Computed properties of Nb2TaVC4 (R-3m)

Nb2TaVC4 was built from Ti2TaVC4 (R-3m; itself made from TaC by substitution) by replacing Ti by Nb.

Structure relaxed by r2SCAN in our DFT code. Relaxed separately: PBEsol (our DFT code), the machine-learned potential MACE-MPA-0 and SG4 (VASP).

Computing times, on virtual CPUs of a shared AMD EPYC server
Method | k-points | One run
r2SCAN (our DFT code) | 13×13×13 | 90 s on 1 CPU
r2SCAN (VASP) | 13×13×13 | not given
PBEsol (our DFT code) | 13×13×13 | 48 s on 1 CPU
SG4 (VASP) | 13×13×13 | not given
r2SCAN+SOC (our DFT code) | 13×13×13 | 1.8 min on 2 CPUs
HSE06 (our DFT code) | 11×11×11 | 39 s on 12 CPUs
MACE-MPA-0 | n/a | under 1 s on 1 CPU
One run is the wall time to compute the 8-atom cell from scratch, at fixed geometry with those k-points, plus any analysis of its bands, orbitals and charges, which differs between methods.

The formation energy's elemental references include diamond-cubic C. SG4 is a GGA for solids, built on the semiclassical atom's expansion to fourth order. The density of states is a broadened average over interpolated bands, and can be 20% or more from the value at the Fermi level itself.

data_Nb2TaVC4
_symmetry_space_group_name_H-M 'R-3m'
_symmetry_Int_Tables_number 166
_cell_length_a 3.12
_cell_length_b 3.12
_cell_length_c 30.339
_cell_angle_alpha 90
_cell_angle_beta 90
_cell_angle_gamma 120
loop_
_atom_site_label
_atom_site_fract_x
_atom_site_fract_y
_atom_site_fract_z
C1 0 0 0.3758
C2 0 0 0.1287
Nb1 0 0 0.247
V1 0 0 0.5
Ta1 0 0 0

Formation energy (eV/atom): r2SCAN gives −0.650, PBEsol gives −0.592, MACE-MPA-0 gives −0.512, SG4 gives −0.598
Volume per atom (Å³): r2SCAN gives 10.66, PBEsol gives 10.45, MACE-MPA-0 gives 10.82, SG4 gives 10.42
Bulk modulus (GPa): PBEsol gives 324, MACE-MPA-0 gives 325
Density of states at E_F (states/eV per atom): r2SCAN gives 0.40, PBEsol gives 0.41, SG4 gives 0.40
Shear modulus (GPa): PBEsol gives 216, MACE-MPA-0 gives 188
Debye temperature from elasticity (K): PBEsol gives 728, MACE-MPA-0 gives 687
Highest phonon at Γ (cm⁻¹): PBEsol gives 684, MACE-MPA-0 gives 684

It has no band gap in r2SCAN, and the states at the Fermi level are mainly V d and Nb d. It has none in HSE06 either.

At 0 K, MACE-MPA-0 finds no imaginary vibration in a supercell of 32 atoms.